Relaxed structures: LaPdSn2

In LaPdSn2, every Sn atom was replaced by Si or Pb. Each began in the structure of LaPdSn2, and the atoms and the lattice relaxed within its symmetry.

LaPdSn2 (Cmcm), relaxed in r2SCAN:
{"group": "Cmcm", "cell": {"a": 4.563, "b": 19.213, "c": 4.633}, "sites": [["La", "4c", 0, 0.1085, 0.75], ["Pd", "4c", 0, 0.323, 0.75], ["Sn", "4c", 0, 0.251, 0.25], ["Sn", "4c", 0, 0.458, 0.75]]}

LaPdSn2 (Cmcm), relaxed in PBEsol:
{"group": "Cmcm", "cell": {"a": 4.489, "b": 18.984, "c": 4.625}, "sites": [["La", "4c", 0, 0.1087, 0.75], ["Pd", "4c", 0, 0.3234, 0.75], ["Sn", "4c", 0, 0.2518, 0.25], ["Sn", "4c", 0, 0.4587, 0.75]]}

LaPdSn2 (Cmcm), relaxed in r2SCAN+SOC:
{"group": "Cmcm", "cell": {"a": 4.561, "b": 19.21, "c": 4.632}, "sites": [["La", "4c", 0, 0.1085, 0.75], ["Pd", "4c", 0, 0.323, 0.75], ["Sn", "4c", 0, 0.2511, 0.25], ["Sn", "4c", 0, 0.458, 0.75]]}

LaPdSn2 (Cmcm), relaxed in HSE06:
{"group": "Cmcm", "cell": {"a": 4.507, "b": 19.436, "c": 4.585}, "sites": [["La", "4c", 0, 0.1079, 0.75], ["Pd", "4c", 0, 0.3245, 0.75], ["Sn", "4c", 0, 0.2511, 0.25], ["Sn", "4c", 0, 0.4581, 0.75]]}

LaPdSn2 (Cmcm), relaxed in HSE12+SOC:
{"group": "Cmcm", "cell": {"a": 4.481, "b": 19.579, "c": 4.55}, "sites": [["La", "4c", 0, 0.1076, 0.75], ["Pd", "4c", 0, 0.3256, 0.75], ["Sn", "4c", 0, 0.2509, 0.25], ["Sn", "4c", 0, 0.4583, 0.75]]}

LaPdSi2 (Cmcm), relaxed in r2SCAN+SOC:
{"group": "Cmcm", "cell": {"a": 4.348, "b": 17.078, "c": 4.242}, "sites": [["La", "4c", 0, 0.1052, 0.25], ["Pd", "4c", 0, 0.3198, 0.25], ["Si", "4c", 0, 0.2492, 0.75], ["Si", "4c", 0, 0.464, 0.25]]}

LaPdSi2 (Cmcm), relaxed in HSE12+SOC:
{"group": "Cmcm", "cell": {"a": 4.324, "b": 17.039, "c": 4.215}, "sites": [["La", "4c", 0, 0.1052, 0.25], ["Pd", "4c", 0, 0.3193, 0.25], ["Si", "4c", 0, 0.2493, 0.75], ["Si", "4c", 0, 0.4633, 0.25]]}

LaPdPb2 (Cmcm), unstable to distortion according to a learned potential, relaxed in PBEsol:
{"group": "Cmcm", "cell": {"a": 4.494, "b": 19.667, "c": 4.816}, "sites": [["La", "4c", 0, 0.1114, 0.75], ["Pb", "4c", 0, 0.2545, 0.25], ["Pb", "4c", 0, 0.4588, 0.75], ["Pd", "4c", 0, 0.3259, 0.75]]}

LaPdPb2 (Cmcm), unstable to distortion according to a learned potential, relaxed in r2SCAN+SOC:
{"group": "Cmcm", "cell": {"a": 4.577, "b": 19.66, "c": 4.856}, "sites": [["La", "4c", 0, 0.1118, 0.75], ["Pb", "4c", 0, 0.2539, 0.25], ["Pb", "4c", 0, 0.4585, 0.75], ["Pd", "4c", 0, 0.3247, 0.75]]}

LaPdPb2 (Cmcm), unstable to distortion according to a learned potential, relaxed in HSE06:
{"group": "Cmcm", "cell": {"a": 4.533, "b": 20.297, "c": 4.712}, "sites": [["La", "4c", 0, 0.1095, 0.75], ["Pb", "4c", 0, 0.2523, 0.25], ["Pb", "4c", 0, 0.4578, 0.75], ["Pd", "4c", 0, 0.3279, 0.75]]}

LaPdPb2 (Cmcm), unstable to distortion according to a learned potential, relaxed in HSE12+SOC:
{"group": "Cmcm", "cell": {"a": 4.512, "b": 20.208, "c": 4.711}, "sites": [["La", "4c", 0, 0.1101, 0.75], ["Pb", "4c", 0, 0.2526, 0.25], ["Pb", "4c", 0, 0.4582, 0.75], ["Pd", "4c", 0, 0.3282, 0.75]]}

LaPdPb2 (Cmcm), held on the lattice of LaPdSn2, relaxed in r2SCAN:
{"group": "Cmcm", "cell": {"a": 4.564, "b": 19.211, "c": 4.633}, "sites": [["La", "4c", 0, 0.1096, 0.75], ["Pb", "4c", 0, 0.2516, 0.25], ["Pb", "4c", 0, 0.4578, 0.75], ["Pd", "4c", 0, 0.3246, 0.75]]}

LaPdPb2 (Cmcm), held on the lattice of LaPdSn2, relaxed in PBEsol:
{"group": "Cmcm", "cell": {"a": 4.489, "b": 18.984, "c": 4.625}, "sites": [["La", "4c", 0, 0.11, 0.75], ["Pb", "4c", 0, 0.2525, 0.25], ["Pb", "4c", 0, 0.4586, 0.75], ["Pd", "4c", 0, 0.3249, 0.75]]}

LaPdPb2 (Cmcm), held on the lattice of LaPdSn2, relaxed in r2SCAN+SOC:
{"group": "Cmcm", "cell": {"a": 4.561, "b": 19.21, "c": 4.631}, "sites": [["La", "4c", 0, 0.1102, 0.75], ["Pb", "4c", 0, 0.2516, 0.25], ["Pb", "4c", 0, 0.4579, 0.75], ["Pd", "4c", 0, 0.3247, 0.75]]}

LaPdPb2 (Cmcm), held on the lattice of LaPdSn2, relaxed in HSE06:
{"group": "Cmcm", "cell": {"a": 4.505, "b": 19.445, "c": 4.583}, "sites": [["La", "4c", 0, 0.1088, 0.75], ["Pb", "4c", 0, 0.2513, 0.25], ["Pb", "4c", 0, 0.4581, 0.75], ["Pd", "4c", 0, 0.3265, 0.75]]}

LaPdPb2 (Cmcm), held on the lattice of LaPdSn2, relaxed in HSE12+SOC:
{"group": "Cmcm", "cell": {"a": 4.481, "b": 19.58, "c": 4.55}, "sites": [["La", "4c", 0, 0.1089, 0.75], ["Pb", "4c", 0, 0.2511, 0.25], ["Pb", "4c", 0, 0.4582, 0.75], ["Pd", "4c", 0, 0.3277, 0.75]]}
